Relaxed structures from a DFT study of interstitial Si in MgF2 (P42/mnm)

They can include metastable forms and reference structures, such as a clean host or a free molecule. Learned potentials proposed many of the starting structures, and made any amorphous part.

A periodic cell (F128Mg64Si, charge -3, atomic moments summing to 0.4 μB), relaxed in r2SCAN:
193
Lattice="-9.2388 -9.2388 0 9.2388 -9.2388 0 0 -9.2388 12.1788" pbc="T T T"
F 1.407 -17.094 0.033
F 3.21 -15.266 0.009
F -1.391 -15.242 0.02
Mg 4.609 -13.876 0.021
F -3.222 -12.476 0.017
F -6.02 -10.63 0.031
F -1.423 -10.629 0.014
Mg -9.233 -9.253 0.021
Mg -4.621 -9.231 0.022
F 6.047 -7.849 0.015
Mg 0.007 -4.601 0.02
F 1.413 -3.216 0.005
F -0.907 -17.558 1.511
Mg -2.29 -16.168 1.538
F -3.692 -14.788 1.484
F 0.891 -14.754 1.475
F -5.504 -12.962 1.472
F -0.924 -12.93 1.48
F 3.733 -12.914 1.511
Mg 6.881 -11.557 1.489
Mg -2.325 -11.548 1.536
Mg 2.332 -11.516 1.49
F -8.349 -10.171 1.506
F -3.706 -10.159 1.515
F 5.463 -10.171 1.482
F 0.925 -10.126 1.494
F -5.506 -8.312 1.509
F -0.852 -8.308 1.486
F 3.696 -8.346 1.496
Mg 2.287 -6.956 1.492
Mg -2.266 -6.921 1.491
F 0.884 -5.562 1.509
F -3.694 -5.539 1.516
F -0.925 -3.696 1.517
Mg 2.301 -16.165 1.561
Mg -6.916 -11.556 1.56
F 7.633 -10.546 2.941
F -3.247 -17.06 3.03
F 1.371 -17.085 3.027
F -1.405 -15.235 3.046
F 3.199 -15.181 2.96
Mg -4.617 -13.912 3
Mg 4.61 -13.874 3.048
Mg -0.002 -13.798 2.998
F -7.809 -12.545 2.957
F -3.21 -12.479 3.045
F 6.005 -12.479 3.015
F 1.367 -12.352 2.962
F -1.372 -10.654 3.031
F -5.992 -10.632 3.025
F 3.209 -10.619 3.037
Mg 0.01 -9.242 3.035
Mg 4.612 -9.236 3.034
F -3.032 -7.918 2.952
F 1.411 -7.858 3.037
F 3.25 -6.116 2.965
F -1.384 -5.998 3.013
Mg 0.012 -4.603 3.048
Mg -0.04 -18.502 3.055
Mg -4.579 -9.221 3.059
F 0.461 -19.86 4.28
F 4.117 -17.129 4.296
F 1.124 -14.535 4.313
F -5.728 -13.159 4.32
F -1.009 -17.599 4.544
F 3.741 -12.902 4.544
Mg 6.926 -11.543 4.528
Mg -2.295 -6.929 4.529
F 0.877 -5.576 4.547
Mg -2.35 -16.13 4.586
F -3.764 -14.759 4.559
F 5.581 -14.733 4.552
F -0.855 -12.958 4.561
F 8.273 -12.992 4.554
Mg -2.271 -11.584 4.587
Mg 2.284 -11.579 4.556
F 5.478 -10.17 4.553
F -3.614 -10.119 4.552
F 0.917 -10.146 4.564
F -0.856 -8.307 4.551
F 3.706 -8.329 4.563
Mg 2.336 -6.898 4.556
Mg 2.291 -16.19 4.651
Mg -6.923 -11.513 4.656
F -1.564 -19.877 6.095
Mg -0.121 -18.603 6.084
Si 2.309 -18.48 6.073
Mg 4.739 -18.346 6.102
F -3.252 -17.098 6.089
F 0.785 -15.993 6.08
F -6.033 -15.234 6.086
F -1.548 -15.157 6.089
F 3.235 -15.121 6.086
Mg 0.172 -14.098 6.09
Mg 4.644 -13.836 6.087
Mg -4.788 -13.62 6.093
F -7.854 -12.596 6.093
F -3.068 -12.559 6.089
F 1.416 -12.483 6.091
F 6.009 -12.452 6.085
F -5.403 -11.726 6.116
F -1.366 -10.619 6.09
F 3.188 -10.64 6.089
Mg 4.601 -9.258 6.089
Mg 0.021 -9.22 6.089
F -3.052 -7.84 6.086
F 1.433 -7.838 6.089
F -1.388 -6.026 6.091
Mg -0.022 -4.642 6.09
Mg 2.332 -20.765 7.524
Mg 2.302 -16.211 7.516
F -0.96 -22.222 7.625
Mg -2.326 -20.791 7.647
F -3.762 -19.409 7.627
F -5.534 -17.57 7.613
F -1.005 -17.597 7.632
Mg 6.939 -16.171 7.649
Mg -6.901 -16.136 7.622
Mg -2.349 -16.131 7.591
F -8.36 -14.815 7.634
F -3.763 -14.756 7.615
F 5.585 -14.729 7.622
F -0.853 -12.959 7.621
F 3.744 -12.903 7.631
Mg -2.267 -11.587 7.592
Mg 2.286 -11.581 7.623
F -3.606 -10.118 7.635
F 0.916 -10.15 7.614
F -0.856 -8.308 7.627
F 0.517 -19.812 7.879
F 4.154 -17.117 7.884
F 1.119 -14.551 7.862
F -5.752 -13.191 7.871
Mg 0.012 -23.08 9.129
F 3.25 -19.869 9.146
Mg -4.628 -18.474 9.144
Mg -0.041 -18.497 9.124
Mg 4.666 -18.456 9.125
F -7.826 -17.098 9.14
F -3.247 -17.061 9.146
F 1.376 -17.088 9.148
F -1.408 -15.237 9.132
Mg 4.609 -13.879 9.128
F -3.214 -12.482 9.132
F -1.37 -10.658 9.149
F 3.211 -10.621 9.141
Mg 0.011 -9.244 9.143
F 1.416 -21.767 9.218
F -3.235 -21.721 9.164
F -1.581 -19.804 9.223
F 6.22 -17.164 9.234
F -5.981 -15.37 9.219
F 3.198 -15.185 9.216
F 7.856 -15.237 9.163
Mg -4.618 -13.92 9.181
Mg 0.001 -13.805 9.179
F 1.37 -12.36 9.214
Mg 2.32 -20.79 10.616
Mg -2.293 -16.168 10.641
Mg 2.299 -16.163 10.616
Mg -2.328 -11.55 10.639
F 0.89 -24.04 10.666
F -0.925 -22.179 10.662
F 3.73 -22.2 10.703
Mg -2.351 -20.797 10.685
F -3.764 -19.408 10.691
F 0.889 -19.404 10.672
F 5.529 -19.399 10.668
F -5.544 -17.594 10.686
F -0.912 -17.557 10.665
F 3.732 -17.549 10.669
F 8.394 -17.548 10.694
Mg -6.951 -16.202 10.688
Mg 6.98 -16.159 10.689
F -3.693 -14.785 10.698
F 0.886 -14.759 10.704
F 5.547 -14.782 10.661
F -0.927 -12.932 10.694
F 3.735 -12.92 10.666
Mg 2.336 -11.521 10.686
F 0.926 -10.132 10.682
F 3.213 -19.861 12.145
F 1.404 -17.089 12.147
Mg 0.012 -23.079 12.157
F 1.411 -21.689 12.169
F 7.812 -19.868 12.161
Mg 0.004 -18.487 12.158
Mg 4.614 -18.464 12.157
F -3.195 -17.087 12.162
F 3.209 -15.264 12.17
F -1.397 -15.24 12.16
Mg 4.615 -13.878 12.158
F -3.226 -12.475 12.159

A periodic cell (F52Mg26Si, charge -3, atomic moments summing to 0.4 μB), relaxed in r2SCAN:
79
Lattice="9.2388 0 -3.0447 0 4.6194 -9.1341 4.6194 9.2388 0" pbc="T T T"
Mg 11.642 11.454 -10.758
F 10.102 8.24 -10.652
F 8.341 10.057 -10.727
F 10.284 12.964 -10.681
F 8.411 5.625 -10.62
Mg 6.98 6.966 -10.63
F 8.165 12.255 -9.362
F 3.366 7.585 -9.298
F 6.135 10.54 -9.264
Mg 9.313 9.244 -9.165
F 10.677 10.667 -9.182
Mg 4.721 4.569 -9.115
F 10.632 6.021 -9.143
F 6.039 6.069 -9.129
F 7.821 7.906 -9.094
Mg 4.585 9.232 -9.12
Mg 9.156 4.693 -8.994
Mg 4.706 13.741 -9.002
F 7.403 3.83 -8.6
F 1.843 4.224 -8.218
F 3.056 9.543 -7.996
F 8.535 10.288 -7.779
Mg 2.321 6.856 -7.713
Mg 7.111 11.661 -7.684
F 3.866 5.617 -7.591
Mg 11.474 6.931 -7.607
Mg 6.904 6.98 -7.582
F 5.447 8.281 -7.592
F 10.109 8.346 -7.591
Mg 11.497 11.543 -7.583
F 5.328 3.598 -7.485
F 8.418 5.756 -7.496
F 12.702 9.977 -7.408
Si 4.734 11.597 -6.781
F 6.031 5.993 -6.071
F 10.579 6.076 -6.061
F 3.173 7.756 -6.072
Mg 4.465 9.228 -6.069
F 3.285 3.239 -6.01
F 7.824 3.214 -6.006
Mg 4.598 4.64 -6.032
Mg 9.174 4.677 -6.021
F 7.877 7.734 -6.033
Mg 8.959 9.42 -6.028
F 7.008 9.993 -5.999
F 10.55 10.675 -6.022
Mg 2.129 2.269 -4.741
F 10.194 3.781 -4.583
Mg 6.892 6.934 -4.556
Mg 11.463 6.965 -4.614
F 10.072 8.391 -4.638
Mg 6.911 2.263 -4.532
F 5.553 3.741 -4.511
F 8.252 5.494 -4.51
F 3.692 5.551 -4.534
F 5.444 8.275 -4.545
F 12.94 10.123 -4.539
F 0.988 3.9 -4.334
F 8.5 10.345 -4.274
F 12.344 7.944 -3.258
F 1.345 1.369 -3.102
F 7.844 3.218 -3.057
Mg 9.279 4.57 -3.055
F 5.991 6.015 -3.051
F 10.464 6.141 -3.14
F 7.854 7.829 -3.087
F 6.096 1.388 -2.957
F 3.191 3.242 -3.05
Mg 4.573 4.606 -3.022
F 3.216 7.763 -3.048
Mg 4.573 9.194 -2.989
Mg 9.318 9.206 -2.999
Mg 2.312 2.261 -1.626
Mg 6.984 6.896 -1.565
F 5.558 8.286 -1.557
F 3.698 0.791 -1.502
F 5.547 3.717 -1.542
F 3.665 5.529 -1.527
F 1.223 1.625 -0.15

A periodic cell (F52Mg26Si, charge -3, atomic moments summing to 0.4 μB), relaxed in r2SCAN:
79
Lattice="9.2388 0 -3.0447 0 4.6194 -9.1341 4.6194 9.2388 0" pbc="T T T"
Mg 6.857 6.906 -10.694
F 8.348 10.196 -10.648
Mg 11.474 11.567 -10.576
F 10.076 12.947 -10.633
F 7.87 5.18 -10.383
F 10.559 8.779 -10.354
F 2.456 5.458 -9.257
Mg 9.193 4.592 -9.137
Mg 4.352 4.802 -9.145
F 10.611 5.981 -9.104
F 5.886 6.068 -9.051
F 7.825 7.833 -9.123
Mg 4.542 9.277 -9.071
Mg 9.225 9.273 -9.113
F 5.997 10.62 -9.143
F 7.874 12.335 -9.112
F 3.199 7.912 -9.045
F 10.494 10.815 -9.019
F 12.512 12.323 -9.045
F 5.482 3.801 -7.66
Mg 2.167 6.912 -7.698
F 8.302 5.517 -7.6
Mg 6.887 6.918 -7.621
F 10.181 8.349 -7.624
F 5.552 8.395 -7.554
F 8.247 10.093 -7.592
F 12.909 10.126 -7.602
F 3.7 10.204 -7.555
Mg 6.884 11.533 -7.614
Mg 11.484 11.601 -7.559
F 5.444 12.882 -7.619
F 3.788 5.692 -7.375
F 10.565 6.151 -6.202
F 3.167 3.22 -6.144
F 7.856 3.254 -6.137
Mg 4.62 4.615 -6.089
Mg 9.278 4.635 -6.099
F 7.859 7.823 -6.118
Mg 4.584 9.25 -6.063
Mg 9.27 9.223 -6.12
F 5.993 10.65 -6.068
F 10.548 10.679 -6.147
F 6.072 6.014 -6.038
F 3.298 7.803 -6.039
F 10.623 4.06 -4.877
F 12.503 9.673 -4.873
F 5.464 3.555 -4.792
Mg 11.599 6.876 -4.659
Mg 2.348 2.312 -4.563
F 0.929 3.71 -4.596
F 8.399 5.588 -4.573
Mg 2.367 6.871 -4.633
Mg 6.967 6.947 -4.569
F 10.148 8.259 -4.629
F 5.599 8.38 -4.588
F 8.306 10.076 -4.631
Mg 7.075 2.322 -4.497
F 3.751 5.433 -4.523
F 3.353 7.648 -3.164
F 6.044 1.332 -3.14
F 1.415 1.394 -3.067
Si 9.242 2.304 -3.076
F 3.361 3.163 -3.143
F 5.98 6.143 -3.069
F 10.637 6.131 -3.064
Mg 13.666 9.141 -3.07
Mg 4.621 9.2 -3.061
Mg 9.319 9.196 -3.115
Mg 4.887 4.439 -3.037
Mg 9.37 4.705 -3.02
F 12.429 7.696 -3.034
F 7.857 7.855 -3.039
F 6.813 3.794 -2.913
F 3.956 1.088 -1.807
F 3.782 5.521 -1.556
Mg 2.39 2.335 -1.494
Mg 6.923 6.934 -1.522
F 5.493 8.281 -1.524
F 5.286 3.528 -1.253

A periodic cell (F52Mg26Si, charge -1, atomic moments summing to 0.4 μB), relaxed in r2SCAN:
79
Lattice="9.2388 0 -3.0447 0 4.6194 -9.1341 4.6194 9.2388 0" pbc="T T T"
F 9.622 7.78 -10.675
F 8.21 5.316 -10.621
Mg 6.914 6.869 -10.641
F 8.293 10.058 -10.615
Mg 11.891 12.453 -10.552
F 10.123 13.149 -10.616
Si 11.337 10.107 -9.996
Mg 4.732 9.181 -9.152
F 6.142 10.565 -9.206
Mg 0.131 4.669 -9.142
Mg 4.528 4.654 -9.058
F 1.51 5.991 -9.071
F 5.983 5.979 -9.079
F 10.73 6.038 -9.077
F 7.669 7.745 -9.058
F 3.236 7.879 -9.117
Mg 9.073 9.026 -9.08
F 7.811 12.448 -9.057
Mg 9.379 4.72 -8.985
F 7.908 3.53 -8.774
F 10.101 10.584 -8.533
F 4.207 10.313 -7.752
F 5.496 3.761 -7.552
F 3.665 5.573 -7.563
Mg 6.85 11.454 -7.568
Mg 11.525 11.556 -7.557
F 0.848 3.686 -7.544
F 8.416 5.641 -7.503
Mg 6.873 6.864 -7.509
Mg 2.297 7.142 -7.507
F 10.072 8.188 -7.54
F 5.514 8.252 -7.543
F 8.063 9.918 -7.486
F 12.995 10.193 -7.439
F 3.178 3.199 -6.088
Mg 4.55 4.627 -6.054
F 10.678 5.985 -6.071
Mg 9.214 9.198 -6.061
F 7.803 3.242 -6.043
Mg 9.234 4.626 -5.992
F 5.981 5.978 -6.004
F 7.825 7.774 -5.991
Mg 4.598 9.259 -6.028
F 10.626 10.601 -6.008
F 5.993 10.659 -5.951
F 3.47 7.619 -5.909
Mg 6.91 2.297 -4.556
F 5.47 3.662 -4.56
Mg 11.566 6.897 -4.553
F 8.41 0.971 -4.514
Mg 2.325 2.316 -4.504
F 10.072 3.585 -4.528
F 0.983 3.753 -4.454
F 8.222 5.442 -4.524
F 3.685 5.451 -4.478
Mg 2.358 6.913 -4.486
Mg 6.914 6.896 -4.508
F 10.155 8.343 -4.543
F 5.581 8.35 -4.488
F 8.319 10.149 -4.543
F 10.481 5.913 -3.409
F 12.539 7.957 -3.197
F 7.691 3.228 -3.054
F 1.448 1.386 -2.988
F 6.015 1.361 -3.039
F 3.237 3.202 -2.983
Mg 9.215 4.539 -2.983
Mg 4.643 4.586 -3.014
F 6.015 6.007 -2.996
F 3.252 7.845 -2.992
F 7.872 7.809 -3.007
Mg 4.664 9.238 -2.983
Mg 9.203 9.252 -3.043
F 3.676 0.918 -1.5
Mg 2.316 2.319 -1.469
F 5.522 3.625 -1.527
F 3.778 5.52 -1.506
Mg 6.995 6.908 -1.501
F 5.615 8.337 -1.496

A periodic cell (F52Mg26Si, charge -1, atomic moments summing to 0.5 μB), relaxed in r2SCAN:
79
Lattice="9.2388 0 -3.0447 0 4.6194 -9.1341 4.6194 9.2388 0" pbc="T T T"
F 8.609 5.79 -10.784
Mg 6.888 6.883 -10.711
F 10.055 8.319 -10.689
F 8.32 10.179 -10.685
Mg 11.734 11.309 -10.727
Si 6.331 4.328 -9.947
Mg 9.133 4.495 -9.193
F 1.48 5.968 -9.189
F 3.153 7.774 -9.151
F 7.779 7.832 -9.153
Mg 9.194 9.226 -9.161
F 10.67 10.539 -9.206
F 6.042 10.604 -9.157
Mg 4.201 5.036 -9.08
F 10.537 6.032 -9.072
Mg 4.741 9.022 -9.121
F 7.769 12.548 -9.139
F 13.052 11.781 -8.969
F 5.474 6.684 -8.828
F 8.176 5.492 -7.673
F 3.73 9.912 -7.715
F 8.325 10.164 -7.656
Mg 11.523 11.552 -7.687
F 5.542 12.95 -7.653
Mg 11.512 6.937 -7.611
Mg 2.167 6.953 -7.564
Mg 6.881 7.022 -7.554
F 10.106 8.325 -7.637
Mg 6.922 11.545 -7.614
F 12.754 9.942 -7.472
F 5.491 3.704 -7.406
F 3.505 5.548 -7.404
F 5.699 8.563 -7.402
F 3.197 3.233 -6.08
F 7.844 3.213 -6.143
Mg 9.172 4.66 -6.135
F 10.579 6.033 -6.092
F 5.964 6.076 -6.053
F 7.888 7.817 -6.065
F 3.17 7.859 -6.09
Mg 9.233 9.264 -6.127
F 6.067 10.664 -6.062
F 10.595 10.663 -6.118
Mg 4.585 4.64 -6.028
Mg 4.563 9.363 -6.012
F 10.16 8.336 -4.666
Mg 6.917 2.34 -4.642
Mg 2.275 2.361 -4.578
F 10.045 3.699 -4.616
F 5.524 3.755 -4.551
F 8.284 5.553 -4.585
Mg 11.546 6.87 -4.572
Mg 6.891 6.966 -4.567
F 5.514 8.368 -4.552
F 12.926 10.143 -4.56
F 8.279 10.165 -4.628
F 0.946 3.824 -4.549
F 3.669 5.544 -4.532
F 5.95 1.444 -3.208
F 1.288 1.457 -3.106
F 3.189 3.249 -3.063
F 7.788 3.248 -3.102
Mg 9.181 4.622 -3.082
F 10.745 5.793 -3.131
F 12.594 7.715 -3.13
F 7.791 7.865 -3.075
Mg 9.181 9.279 -3.143
Mg 4.605 4.647 -3.043
F 5.995 6.056 -3.048
F 3.241 7.744 -3.018
Mg 4.582 9.205 -3.018
F 10.217 7.925 -2.182
F 3.519 0.937 -1.707
Mg 2.207 2.372 -1.587
F 5.579 3.721 -1.629
F 3.726 5.446 -1.498
Mg 6.92 6.948 -1.525
F 5.546 8.348 -1.545
Mg 4.636 9.235 -0.025

A periodic cell (F52Mg26Si, charge +2), relaxed in r2SCAN:
79
Lattice="9.2388 0 -3.0447 0 4.6194 -9.1341 4.6194 9.2388 0" pbc="T T T"
Mg 6.85 6.966 -10.656
F 8.265 10.137 -10.665
Mg 11.501 11.436 -10.657
F 10.225 12.939 -10.69
F 8.144 5.435 -10.595
F 9.868 8.238 -10.644
F 10.302 6.16 -9.274
F 3.596 7.813 -9.343
Mg 4.699 4.451 -9.171
Mg 4.674 9.436 -9.227
Mg 9.114 4.474 -9.12
F 7.833 7.824 -9.143
Mg 9.098 9.339 -9.063
F 10.593 10.579 -9.127
F 6.018 10.765 -9.104
F 7.936 12.35 -9.147
F 12.464 12.29 -9.147
F 1.05 6.163 -8.951
F 5.809 6.171 -8.974
F 10.168 8.334 -7.658
F 5.662 3.677 -7.618
F 0.928 3.805 -7.605
F 3.755 5.197 -7.616
F 8.285 5.434 -7.618
Si 1.714 6.944 -7.596
Mg 7.108 6.94 -7.606
Mg 4.229 7.025 -7.598
F 5.579 8.408 -7.601
F 3.68 10.041 -7.605
Mg 11.566 11.476 -7.572
Mg 6.963 11.631 -7.593
F 8.257 10.124 -7.532
F 12.958 10.148 -7.521
F 5.817 6.188 -6.247
F 3.3 3.148 -6.055
F 7.893 3.165 -6.065
Mg 4.706 4.459 -6.06
Mg 9.277 4.571 -6.098
F 10.62 6.043 -6.133
F 7.885 7.814 -6.085
Mg 9.256 9.239 -6.053
F 10.61 10.646 -6.062
F 6 10.783 -6.098
Mg 4.69 9.426 -5.982
F 3.593 7.823 -5.852
F 8.232 5.525 -4.676
F 0.963 3.75 -4.601
F 3.67 5.476 -4.643
Mg 11.492 6.903 -4.565
Mg 6.915 7.008 -4.571
Mg 2.346 2.314 -4.547
Mg 6.931 2.282 -4.55
F 10.197 3.742 -4.502
F 5.637 3.766 -4.537
Mg 2.417 7.001 -4.486
F 10.163 8.334 -4.548
F 5.681 8.51 -4.511
F 8.301 10.111 -4.542
F 12.895 10.098 -4.513
F 3.304 3.23 -3.078
Mg 4.642 4.674 -3.079
Mg 9.067 4.702 -3.132
F 5.97 6.133 -3.084
F 5.949 1.44 -3.013
F 1.404 1.489 -2.982
F 7.844 3.18 -3.042
F 10.569 5.953 -3.039
F 12.447 7.685 -3.017
F 3.274 7.847 -2.97
F 7.894 7.799 -3.037
Mg 13.687 9.133 -3.013
Mg 9.23 9.236 -3.035
Mg 4.665 9.275 -2.974
Mg 2.426 2.384 -1.57
F 5.655 3.887 -1.56
F 3.676 5.553 -1.584
F 3.665 0.834 -1.453
Mg 6.921 6.979 -1.537
F 5.58 8.423 -1.433

A periodic cell (F52Mg26Si, charge +4), relaxed in HSE06:
79
Lattice="9.2388 0 -3.0447 0 4.6194 -9.1341 4.6194 9.2388 0" pbc="T T T"
F 10.468 13.1 -10.782
F 10.204 8.443 -10.702
Mg 11.536 11.276 -10.698
Mg 6.946 7.204 -10.6
F 8.277 10.036 -10.598
F 8.012 5.379 -10.516
Mg 9.432 4.644 -9.226
F 10.619 6.148 -9.213
F 3.272 7.775 -9.155
F 12.492 12.406 -9.2
Si 2.31 4.616 -9.127
Mg 6.526 4.585 -9.07
F 1.403 6.022 -9.137
F 5.92 6.336 -9.131
F 7.986 7.804 -9.088
Mg 4.622 9.24 -9.127
Mg 9.32 9.206 -9.09
F 5.973 10.703 -9.099
F 10.583 10.703 -9.121
F 7.845 12.454 -9.118
F 1.311 3.952 -7.896
F 3.304 5.305 -7.938
F 8.08 5.379 -7.834
F 5.669 3.733 -7.618
Mg 6.969 7.106 -7.557
F 10.307 8.406 -7.563
F 5.664 8.512 -7.582
F 3.638 9.947 -7.563
F 8.367 10.026 -7.562
F 12.913 10.052 -7.58
Mg 2.361 7.176 -7.547
Mg 6.976 11.29 -7.531
Mg 11.537 11.371 -7.541
F 3.254 3.146 -6.152
F 7.893 3.173 -6.174
Mg 9.158 4.661 -6.159
F 5.913 6.11 -6.189
Mg 4.639 4.571 -6.135
F 10.508 6.103 -6.147
F 3.381 7.739 -6.048
F 7.974 7.757 -6.016
Mg 4.673 9.214 -6.019
Mg 9.324 9.199 -6.007
F 10.588 10.688 -5.992
F 5.903 10.754 -6.049
Mg 2.312 2.31 -4.561
Mg 6.946 2.489 -4.626
F 0.964 3.808 -4.612
F 5.57 3.808 -4.584
F 10.115 3.834 -4.605
F 3.622 5.437 -4.648
F 8.174 5.454 -4.602
Mg 11.513 6.756 -4.606
Mg 6.87 6.919 -4.584
Mg 2.373 6.941 -4.536
F 5.622 8.423 -4.473
F 8.281 10.052 -4.506
F 12.812 10.127 -4.546
F 10.4 8.482 -4.331
F 3.342 3.105 -3.073
Mg 4.569 4.647 -3.101
Mg 9.161 4.653 -3.076
F 5.861 6.122 -3.073
F 10.496 6.054 -3.077
Mg 11.957 9.269 -3.095
F 1.371 1.475 -2.968
F 5.992 1.454 -2.964
F 7.898 3.155 -3.044
F 12.564 7.521 -3.033
F 7.863 7.712 -2.952
Mg 4.603 9.288 -2.986
F 3.331 7.749 -2.931
Mg 9.05 9.215 -2.937
Mg 2.268 2.572 -1.59
F 5.605 3.913 -1.557
Mg 6.881 6.684 -1.573
F 3.576 5.345 -1.538
F 3.311 0.668 -1.219
F 5.938 8.556 -1.187

A periodic cell (F52Mg26Si, charge +3, net moment 1 μB), relaxed in HSE06:
79
Lattice="9.2388 0 -3.0447 0 4.6194 -9.1341 4.6194 9.2388 0" pbc="T T T"
Mg 6.918 6.995 -10.718
F 10.074 8.254 -10.7
Mg 11.543 11.586 -10.676
F 8.375 5.594 -10.635
F 8.375 10.223 -10.59
F 10.076 12.916 -10.63
Mg 4.718 4.737 -9.168
F 6.13 6.032 -9.187
Mg 4.402 9.212 -9.214
Mg 9.453 9.245 -9.19
F 12.471 12.522 -9.173
Mg 9.178 4.683 -9.067
F 1.407 5.903 -9.115
F 3.131 7.802 -9.128
F 6.073 10.487 -9.126
F 10.779 10.627 -9.139
F 7.708 8.079 -8.953
F 7.689 12.614 -8.952
F 0.984 3.691 -7.622
F 5.504 3.742 -7.642
F 3.763 5.561 -7.625
F 8.411 5.561 -7.555
Mg 6.939 6.721 -7.616
Mg 2.256 6.888 -7.623
F 5.426 8.262 -7.623
F 10.136 8.263 -7.626
Mg 6.928 9.401 -7.627
F 3.757 10.184 -7.627
F 12.989 10.217 -7.582
F 8.597 10.272 -7.631
Mg 11.597 11.612 -7.613
Si 6.943 12.003 -7.633
F 3.079 3.364 -6.316
F 7.706 8.087 -6.294
F 7.81 3.323 -6.101
Mg 9.3 4.586 -6.055
Mg 4.722 4.718 -6.091
F 1.42 5.926 -6.11
F 6.096 6.041 -6.067
F 10.673 5.969 -6.089
F 3.103 7.83 -6.104
Mg 9.466 9.235 -6.054
F 6.081 10.488 -6.129
F 10.723 10.666 -6.111
Mg 4.405 9.218 -6.034
F 8.321 0.973 -4.637
Mg 6.931 2.371 -4.589
F 0.913 3.624 -4.631
F 5.429 3.649 -4.628
F 3.706 5.496 -4.621
F 8.384 5.64 -4.597
Mg 2.302 6.862 -4.559
Mg 11.54 6.918 -4.569
Mg 6.94 6.984 -4.565
F 5.469 8.306 -4.617
F 8.37 10.178 -4.65
Mg 2.248 2.187 -4.466
F 10.109 3.657 -4.542
F 10.109 8.272 -4.529
Mg 9.094 0.109 -3.137
F 6.05 1.389 -3.061
F 3.161 3.183 -3.052
F 7.782 3.313 -3.056
Mg 4.577 4.573 -3.083
Mg 9.227 4.666 -3.068
F 6.016 5.955 -3.128
F 3.165 7.854 -3.06
F 1.413 1.285 -2.997
F 10.695 5.98 -3.029
F 7.769 7.886 -3.026
F 12.451 7.878 -3.034
Mg 4.594 9.188 -3.042
Mg 9.228 9.258 -3.043
F 3.716 5.562 -1.582
Mg 6.846 6.834 -1.637
F 3.724 0.918 -1.504
Mg 2.261 2.262 -1.504
F 5.465 3.699 -1.505
F 5.48 8.247 -1.458

A periodic cell (F52Mg26Si, charge +2), relaxed in HSE06:
79
Lattice="9.2388 0 -3.0447 0 4.6194 -9.1341 4.6194 9.2388 0" pbc="T T T"
Mg 6.905 7 -10.702
F 10.075 8.251 -10.701
Mg 11.568 11.571 -10.668
F 8.351 5.63 -10.633
F 8.43 10.247 -10.604
F 10.097 12.919 -10.631
F 6.048 10.251 -9.384
Mg 4.715 4.74 -9.168
F 1.388 5.97 -9.157
F 6.139 6.029 -9.16
Mg 4.424 9.181 -9.24
Mg 9.447 9.216 -9.172
F 12.475 12.52 -9.165
Mg 9.17 4.709 -9.07
F 10.646 5.973 -9.129
F 3.112 7.821 -9.131
F 10.8 10.6 -9.149
F 7.713 8.08 -8.988
F 7.684 12.752 -8.989
F 5.505 3.726 -7.648
F 0.997 3.945 -7.628
F 3.804 5.633 -7.633
F 8.394 5.582 -7.554
Mg 6.951 6.816 -7.613
Mg 2.252 6.885 -7.628
F 10.17 8.218 -7.613
F 5.466 8.286 -7.625
Mg 6.861 9.621 -7.63
F 3.792 10.176 -7.63
F 8.681 10.151 -7.624
F 12.953 10.174 -7.555
Mg 11.585 11.59 -7.61
Si 6.901 12.103 -7.641
F 3.065 3.502 -6.293
F 7.708 8.088 -6.256
F 7.805 3.312 -6.1
Mg 9.286 4.591 -6.067
Mg 4.719 4.721 -6.111
F 6.116 6.03 -6.085
F 10.678 5.955 -6.091
F 3.106 7.829 -6.116
F 12.391 7.85 -6.068
Mg 9.448 9.209 -6.059
F 10.734 10.639 -6.093
Mg 4.424 9.187 -6.007
F 6.046 10.266 -5.885
F 8.332 0.974 -4.623
Mg 6.927 2.36 -4.584
F 0.879 3.625 -4.632
F 5.437 3.647 -4.643
F 10.101 3.669 -4.551
F 3.747 5.533 -4.616
F 8.393 5.64 -4.593
Mg 2.327 6.862 -4.55
Mg 11.54 6.903 -4.562
Mg 6.933 6.973 -4.563
F 8.411 10.197 -4.623
Mg 2.233 2.171 -4.506
F 5.385 8.18 -4.543
F 10.101 8.247 -4.523
Mg 9.11 0.118 -3.114
F 6.086 1.357 -3.066
F 3.12 3.204 -3.099
F 7.769 3.323 -3.052
Mg 4.575 4.561 -3.101
Mg 9.23 4.668 -3.059
F 6.051 5.912 -3.118
F 1.414 1.279 -2.996
F 10.711 5.973 -3.025
F 7.761 7.886 -3.024
F 12.456 7.878 -3.029
Mg 4.596 9.175 -3.023
Mg 9.234 9.254 -3.043
F 5.36 3.561 -1.58
F 3.685 5.524 -1.604
Mg 6.853 6.819 -1.607
F 3.754 0.957 -1.524
Mg 2.274 2.284 -1.532
F 5.469 8.237 -1.448
